Relaxed structures: PtGa2

In PtGa2, every Ga atom was replaced by Al, In or Sn. Each began in the structure of PtGa2, and the atoms and the lattice relaxed within its symmetry.

PtGa2 (Fm-3m), relaxed in optB86b-vdW (VASP):
{"group": "Fm-3m", "cell": {"a": 5.962}, "sites": [["Ga", "8c", 0.25, 0.25, 0.25], ["Pt", "4a", 0, 0, 0]]}

PtGa2 (Fm-3m), relaxed in MS2 (VASP):
{"group": "Fm-3m", "cell": {"a": 5.905}, "sites": [["Ga", "8c", 0.25, 0.25, 0.25], ["Pt", "4a", 0, 0, 0]]}

PtSn2 (Fm-3m), relaxed in optB86b-vdW (VASP):
{"group": "Fm-3m", "cell": {"a": 6.504}, "sites": [["Pt", "4a", 0, 0, 0], ["Sn", "8c", 0.25, 0.25, 0.25]]}

PtSn2 (Fm-3m), relaxed in MS2 (VASP):
{"group": "Fm-3m", "cell": {"a": 6.429}, "sites": [["Pt", "4a", 0, 0, 0], ["Sn", "8c", 0.25, 0.25, 0.25]]}

PtAl2 (Fm-3m), held on the lattice of PtGa2, relaxed in r2SCAN (VASP):
{"group": "Fm-3m", "cell": {"a": 5.935}, "sites": [["Al", "8c", 0.25, 0.25, 0.25], ["Pt", "4a", 0, 0, 0]]}

PtAl2 (Fm-3m), held on the lattice of PtGa2, relaxed in MS2 (VASP):
{"group": "Fm-3m", "cell": {"a": 5.906}, "sites": [["Al", "8c", 0.25, 0.25, 0.25], ["Pt", "4a", 0, 0, 0]]}
